Lu6IrTeSe (P-62c)

Lu6IrTeSe was built from Sc6IrTe2 (P-62m) by replacing 50% of the Te by Se in an ordered pattern, then replacing Sc by Lu.

Method
r2SCAN: meta-GGA DFT (VASP), gave the structure
PBEsol: plane-wave DFT (VASP), relaxed for itself
PET-MAD-S 1.6: machine-learned potential, relaxed for itself

Computing times, on virtual CPUs of a shared Intel Xeon server
Method | k-points | One run
r2SCAN (VASP) | 5×5×5 | not given
r2SCAN (GPAW) | 5×5×5 | 20 min on 8 CPUs
PBEsol (VASP) | 5×5×5 | not given
MGGAC (VASP) | 5×5×5 | not given
PET-MAD-S 1.6 | n/a | 1.2 s on 1 CPU
One run is the wall time to compute the 18-atom cell from scratch, at fixed geometry with those k-points, plus any analysis of its bands, orbitals and charges, which differs between methods.

A machine-learned potential finds that this structure, once disturbed, distorts and gains at least 9 meV per atom. The density of states is a broadened average over interpolated bands, and can be 20% or more from the value at the Fermi level itself.

Structure
The crystal is hexagonal (P-62c). Its primitive cell in extended XYZ format, in Å:
18
Lattice="0 0 -7.8282 3.9933 -6.9166 0 -3.9933 -6.9166 0" pbc="T T T"
Lu -0.859 -6.917 0
Lu -0.859 -6.917 -3.914
Lu -1.567 -2.714 0
Lu -1.567 -2.714 -3.914
Lu 2.426 -4.202 0
Lu 2.426 -4.202 -3.914
Lu 2.028 -6.956 -5.871
Lu 2.028 -6.878 -1.957
Lu 0.949 -12.112 -5.871
Lu -2.977 -5.234 -1.957
Lu -2.977 -8.599 -5.871
Lu 0.949 -1.721 -1.957
Se 0 -9.222 -5.871
Se 0 -4.611 -1.957
Te 0 -9.222 -1.957
Te 0 -4.611 -5.871
Ir 0 0 0
Ir 0 0 -3.914

Properties
Property | r2SCAN | PBEsol | PET-MAD-S 1.6
Formation energy (eV/atom) | −0.929 | −0.851 | −0.940
Volume per atom (Å³) | 24.02 | 23.18 | 23.72
Density of states within 0.4 eV of E_F (states/eV per atom) | 0.79 | 0.85 | n/a

It has no band gap in r2SCAN, and the states at the Fermi level are mainly Lu d.

Stability
At 0 K, PET-MAD-S 1.6 finds a vibration that is very soft or unstable.